Relaxed structures: Ga2SbAs

Biaxial strain was applied to Ga2SbAs in the (110) plane. Positive strain is tensile. Indices refer to the conventional cell of the ordered crystal (P-4m2). On the cubic axes of the simpler crystal in which As and Sb aren't told apart, (110) is of the type {100}. The atoms and the rest of the lattice relaxed, so that the only stress is the imposed one.

Ga2SbAs (P-4m2), -1.6% biaxial strain in the (110) plane, relaxed in PBE (GPAW):
{"group": "C222", "cell": {"a": 5.9, "b": 6.08, "c": 5.895}, "sites": [["As", "2d", 0, 0, 0.5], ["Ga", "4k", 0.25, 0.25, 0.7336], ["Sb", "2b", 0, 0.5, 0]]}

Ga2SbAs (P-4m2), -0.8% biaxial strain in the (110) plane, relaxed in PBE (GPAW):
{"group": "C222", "cell": {"a": 5.948, "b": 6.039, "c": 5.943}, "sites": [["As", "2d", 0, 0, 0.5], ["Ga", "4k", 0.25, 0.25, 0.7337], ["Sb", "2b", 0, 0.5, 0]]}

Ga2SbAs (P-4m2), +0.8% biaxial strain in the (110) plane, relaxed in PBE (GPAW):
{"group": "C222", "cell": {"a": 5.951, "b": 6.044, "c": 6.039}, "sites": [["As", "2a", 0, 0, 0], ["Ga", "4k", 0.25, 0.25, 0.766], ["Sb", "2c", 0, 0.5, 0.5]]}

Ga2SbAs (P-4m2), +1.6% biaxial strain in the (110) plane, relaxed in PBE (GPAW):
{"group": "C222", "cell": {"a": 5.909, "b": 6.092, "c": 6.087}, "sites": [["As", "2a", 0, 0, 0], ["Ga", "4k", 0.25, 0.25, 0.7659], ["Sb", "2c", 0, 0.5, 0.5]]}

Ga2SbAs (P-4m2), +1.6% biaxial strain in the (110) plane, other dimensions held, relaxed in PBE (GPAW):
{"group": "C222", "cell": {"a": 5.996, "b": 6.092, "c": 6.087}, "sites": [["As", "2a", 0, 0, 0], ["Ga", "4k", 0.25, 0.25, 0.7658], ["Sb", "2c", 0, 0.5, 0.5]]}
